Triclinic C16H14IN3Se2 from first principles

This crystal was modelled from C16H14IN3O2 (P1) by replacing O by Se.

r2SCAN+D3(BJ): meta-GGA DFT (our DFT code), gave the structure
HSE06+D3(BJ): hybrid DFT (our DFT code), at the r2SCAN+D3(BJ) geometry

Computing times, on virtual CPUs of a shared AMD EPYC server
Method | k-points | One run
r2SCAN+D3(BJ) (our DFT code) | 5×3×2 | 2.6 min on 1 CPU
r2SCAN+D3(BJ) (VASP) | 5×3×2 | not given
r2SCAN+rVV10 (our DFT code) | 5×3×2 | 79 s on 1 CPU
TASK (VASP) | 5×3×2 | not given
HSEsol (VASP) | 3×2×1 | not given
HSE06+D3(BJ) (our DFT code) | 4×2×2 | 83 s on 4 CPUs
One run is the wall time to compute the 36-atom cell from scratch, at fixed geometry with those k-points, plus any analysis of its bands, orbitals and charges, which differs between methods. Semilocal runs correct the energies, forces and stresses of HSE06+D3(BJ) (our DFT code) for a coarse k-mesh, and a single run's time leaves them out.

An atom moved by 1.6 Å as the cell relaxed, so its bonds may not be those that it was built with. Spin-orbit coupling is left out of the properties listed below, though the crystal holds I. The formation energy's elemental references include diamond-cubic C and the I2 molecule. The HSE06+D3(BJ) k-mesh is coarse, which can put its gap about 0.05 eV off.

Band gap (eV): r2SCAN+D3(BJ) gives 2.63, HSE06+D3(BJ) gives 3.31
Formation energy (eV/atom): r2SCAN+D3(BJ) gives 0.030
Volume per atom (Å³): r2SCAN+D3(BJ) gives 11.67

In r2SCAN+D3(BJ) the gap is indirect; the valence edge is mainly Se p and C p; the conduction edge is mainly C p. The machine-learned potential MACE-MPA-0+D3(BJ) has no result, as it relaxes the crystal to another structure.

In r2SCAN+D3(BJ) it is unstable against its elements.

The crystal is triclinic (P1). Its primitive cell in POSCAR format:
C16H14IN3Se2
1.0
4.0907 0.0258 -0.1363
-0.2185 7.8858 -0.256
-0.5068 -1.8713 13.104
H C N Se I
14 16 3 2 1
Direct
0.9335 0.2313 0.3916
0.1959 0.202 0.7767
0.1011 0.4594 0.901
0.6665 0.6924 0.6559
0.7094 0.6009 0.2036
0.6405 0.5164 0.0129
0.4638 0.2144 0.9373
0.3556 0.0068 0.0485
0.4989 0.0122 0.6761
0.3065 0.8335 0.5898
0.1042 0.93 0.6993
0.9596 0.8794 0.1497
0.1497 0.7379 0.2271
0.3463 0.7879 0.1204
0.7828 0.3401 0.412
0.728 0.4454 0.5036
0.8376 0.4397 0.6102
0.9881 0.2982 0.6448
0.0796 0.3091 0.7494
0.0263 0.4548 0.8206
0.8758 0.5923 0.7859
0.7837 0.5857 0.6829
0.5829 0.352 0.2311
0.6376 0.4709 0.1677
0.5969 0.4229 0.0618
0.4982 0.2545 0.0199
0.4414 0.1355 0.0832
0.4844 0.1814 0.1901
0.2658 0.9534 0.6411
0.1904 0.8371 0.1813
0.6165 0.4107 0.3387
0.4659 0.5548 0.3813
0.5338 0.5747 0.4796
0.0626 0.0948 0.5503
0.4074 0.0222 0.2798
0.7792 0.8145 0.8906